Crystal record: BaSrNBr (P2/m)

This crystal was built from Sr2NBr (R-3m) by replacing 50% of the Sr by Ba in an ordered pattern.

VASP relaxed the cell in PBEsol, with PBE PAW potentials (N, Br, Sr_sv, Ba_sv_GW), a 520 eV cutoff, Gaussian smearing of 0.02 eV. That geometry also served for the hybrid HSE06@PBE (GPAW).

Computing times, on virtual CPUs of a shared Intel Xeon server
Method | k-points | One run
PBEsol (VASP) | 7×4×4 | not given
GLLB-SC (GPAW) | 7×4×4 | 9.5 min on 2 CPUs
HSE06@PBE (GPAW) | 4×2×2 | 2.8 min on 4 CPUs
One run is the wall time to compute the 8-atom cell from scratch, at fixed geometry with those k-points, plus any analysis of its bands, orbitals and charges, which differs between methods.

The formation energy's elemental references include the Br2 molecule. The thermal expansion is from quasi-harmonic theory to first order, for the perfect crystal. Against 85 measured crystals, PBEsol's mean coefficient was typically 8% off in insulators and 12% in metals, mostly too low, and one time in ten a quarter off or more. The phonons were computed in supercells, with k-meshes of their own.

The crystal is monoclinic, P2/m (No. 10), with a = 6.923 Å, b = 3.990 Å, c = 7.942 Å, β = 106.8°. Its sites are N 1f (0, 1/2, 1/2), 1g (1/2, 0, 1/2); Br 1a (0, 0, 0), 1e (1/2, 1/2, 0); Ba 2m (0.229, 0, 0.689); Sr 2n (0.274, 1/2, 0.323).

Band gap (eV): PBEsol gives 1.10, HSE06@PBE gives 2.22
Formation energy (eV/atom): PBEsol gives −1.372
Volume per atom (Å³): PBEsol gives 26.25
Mean linear thermal expansion coefficient at 300 K (10⁻⁶/K): PBEsol gives 16.7

In PBEsol the gap is direct in this ordered cell; the valence edge is mainly N p; the conduction edge is mainly Sr d and Ba d. GLLB-SC in the program GPAW disagrees on the band gap, giving 3.00 eV. Local-orbital LDA in the program SIESTA disagrees on the formation energy, giving −1.777 eV/atom.

At 0 K, PBEsol finds no imaginary vibration at the zone centre, though the machine-learned potential PET-OMAD-S finds a vibration that is very soft or unstable. Its PBEsol energy of mixing from Sr2NBr and Ba2NBr in the R-3m structure is +26 meV/atom.